SnSiS4 (I-4)

This crystal was modelled from GeSiS4 (I-4; itself made from GeS2 by substitution) by replacing Ge by Sn.

The geometry is from PBEsol (VASP, 500 eV cutoff) under symmetry constraints. Single-point runs followed with the hybrid HSE06 (PySCF) and GLLB-SC (GPAW). Values from the machine-learned potential PET-OMat-S follow a separate relaxation.

Computing times, on virtual CPUs of a shared server
Method | k-points | One run
PBEsol (VASP) | 6×6×6 | not given
GLLB-SC (GPAW) | 6×6×6 | 59 s on 2 CPUs
HSE06 (PySCF) | 3×3×3 | not given
PET-OMat-S | n/a | under 1 s on 1 CPU
One run is the wall time to compute the 6-atom cell from scratch, at fixed geometry with those k-points, plus any analysis of its bands, orbitals and charges, which differs between methods.

The HSE06 k-mesh misses a band edge, which was reached by a step of 0.35 eV along the PBEsol bands. The formation energy's elemental references include the S8 molecule.

data_SnSiS4
_symmetry_space_group_name_H-M 'I-4'
_symmetry_Int_Tables_number 82
_cell_length_a 5.668
_cell_length_b 5.668
_cell_length_c 9.17
_cell_angle_alpha 90
_cell_angle_beta 90
_cell_angle_gamma 90
loop_
_atom_site_label
_atom_site_fract_x
_atom_site_fract_y
_atom_site_fract_z
Si1 0 0.5 0.25
S1 0.2181 0.2603 0.3676
Sn1 0 0 0

Si has 4 S at 2.13 Å; Sn has 4 S at 2.42 Å.

Property | Method and value
Band gap (eV) | PBEsol gives 2.13, HSE06 gives 3.21, GLLB-SC gives 3.84
Formation energy (eV/atom) | PBEsol gives −0.510, PET-OMat-S gives −0.501
Volume per atom (Å³) | PBEsol gives 24.55, PET-OMat-S gives 26.97
Bulk modulus (GPa) | PBEsol gives 19, PET-OMat-S gives 16
Harmonic-mean electron mass (m_e) | PBEsol gives 0.409, GLLB-SC gives 0.500
Harmonic-mean hole mass (m_e) | PBEsol gives 0.77, GLLB-SC gives 0.86
Shear modulus (GPa) | PBEsol gives 12, PET-OMat-S gives 11

In PBEsol the gap is indirect; the valence edge is mainly S p; the conduction edge is mainly S p and Sn s.

At 0 K, PBEsol finds no imaginary vibration at the zone centre.